Orthorhombic Cs2AgAuBr2Cl4 from first principles

Cs2AgAuBr2Cl4 was derived from Cs2AgAuCl6 (I4/mmm) by replacing 33.3% of the Cl by Br in an ordered pattern.

Structure relaxed by r2SCAN in the program VASP. Also run on that structure: the hybrid HSE06@PBE (GPAW). Relaxed separately: PBEsol (VASP).

Computing times, on virtual CPUs of a shared Intel Xeon server
Method | k-points | One run
r2SCAN (VASP) | 5×5×5 | not given
r2SCAN (GPAW) | 5×5×5 | 16 min on 8 CPUs
PBEsol (VASP) | 5×5×5 | not given
HSE06@PBE (GPAW) | 3×3×3 | 3.8 min on 4 CPUs
One run is the wall time to compute the 10-atom cell from scratch, at fixed geometry with those k-points, plus any analysis of its bands, orbitals and charges, which differs between methods.

The formation energy's elemental references include the Br2 molecule.

data_Cs2AgAuBr2Cl4
_symmetry_space_group_name_H-M 'Fmmm'
_symmetry_Int_Tables_number 69
_cell_length_a 10.431
_cell_length_b 10.672
_cell_length_c 11.241
_cell_angle_alpha 90
_cell_angle_beta 90
_cell_angle_gamma 90
loop_
_atom_site_label
_atom_site_fract_x
_atom_site_fract_y
_atom_site_fract_z
Cl1 0 0 0.2872
Cl2 0.2237 0 0
Br1 0 0.2337 0
Ag1 0 0 0.5
Cs1 0.25 0.25 0.25
Au1 0 0 0

Property | r2SCAN | HSE06@PBE | PBEsol
Band gap (eV) | 0.61 | 1.37 | 0.46
Formation energy (eV/atom) | −1.276 | n/a | −1.119
Volume per atom (Å³) | 31.28 | n/a | 30.00
Harmonic-mean electron mass (m_e) | 0.299 | n/a | 0.225
Harmonic-mean hole mass (m_e) | 0.32 | n/a | 0.25

In r2SCAN the gap is indirect; the valence edge is mainly Ag d and Cl p; the conduction edge is mainly Au d and Br p. Local-orbital optB88-vdW in the program SIESTA disagrees on the band gap, giving 0.00 eV. The machine-learned potential MACE-MPA-0 disagrees on the volume per atom, giving 33.67 Å³.

At 0 K, the machine-learned potential MACE-MPA-0 finds a vibration that is very soft or unstable.